Relaxed structures: WMo2Si6

Films of WMo2Si6 with (001) faces were cut to different thicknesses. Each has the bulk's composition, and bare surfaces. Indices refer to the conventional cell of the ordered crystal (C222). On the hexagonal axes of the simpler crystal in which Mo and W aren't told apart, (001) is of the type {0001}. The in-plane lattice was held at the bulk's, and all atoms relaxed.

The (001) surface of WMo2Si6 (C222), 6.6 Å film, relaxed in PBE (GPAW):
9
Lattice="4.6175 0.0001 0 -2.3057 4.0006 0 0 0 17.4218" pbc="T T F"
Si 0.012 1.366 6.458
Si 2.299 2.635 6.458
Mo 2.309 0 6.677
Si 3.529 0.629 8.711
W 1.156 2 8.711
Si -1.217 3.371 8.711
Mo -1.153 2 10.744
Si 1.177 0.693 10.964
Si 1.135 3.308 10.964

The (001) surface of WMo2Si6 (C222), 13.2 Å film, relaxed in PBE (GPAW):
18
Lattice="4.6175 0.0001 0 -2.3057 4.0006 0 0 0 24.0422" pbc="T T F"
Si 0.038 1.364 6.457
Si 2.273 2.636 6.457
Mo 2.309 0 6.682
Si 3.517 0.666 8.701
Si -1.205 3.335 8.701
W 1.156 2 8.757
Si 1.131 0.641 10.921
Mo -1.153 2 10.931
Si 1.18 3.359 10.921
Mo 2.309 0 13.111
Si -0.009 1.3 13.122
Si 2.321 2.7 13.122
Si 3.491 0.621 15.342
W 1.156 2 15.285
Si -1.179 3.38 15.342
Mo -1.153 2 17.361
Si 1.163 0.715 17.585
Si 1.149 3.286 17.585

The (001) surface of WMo2Si6 (C222), 19.9 Å film, relaxed in PBE (GPAW):
27
Lattice="4.6175 0.0001 0 -2.3057 4.0006 0 0 0 30.6626" pbc="T T F"
Si 0.041 1.368 6.452
Si 2.271 2.632 6.452
Mo 2.309 0 6.695
Si 3.525 0.673 8.7
Si -1.213 3.328 8.7
W 1.156 2 8.761
Si 1.138 0.639 10.92
Mo -1.153 2 10.943
Si 1.174 3.362 10.92
Mo 2.309 0 13.136
Si 0.001 1.303 13.12
Si 2.311 2.698 13.12
Si 3.482 0.656 15.331
W 1.156 2 15.331
Si -1.171 3.345 15.331
Si 1.128 0.651 17.542
Mo -1.153 2 17.527
Si 1.183 3.349 17.542
Mo 2.309 0 19.72
Si -0.015 1.305 19.743
Si 2.327 2.696 19.743
W 1.156 2 21.902
Si 3.489 0.61 21.962
Si -1.177 3.39 21.962
Mo -1.153 2 23.967
Si 1.165 0.719 24.211
Si 1.147 3.282 24.211
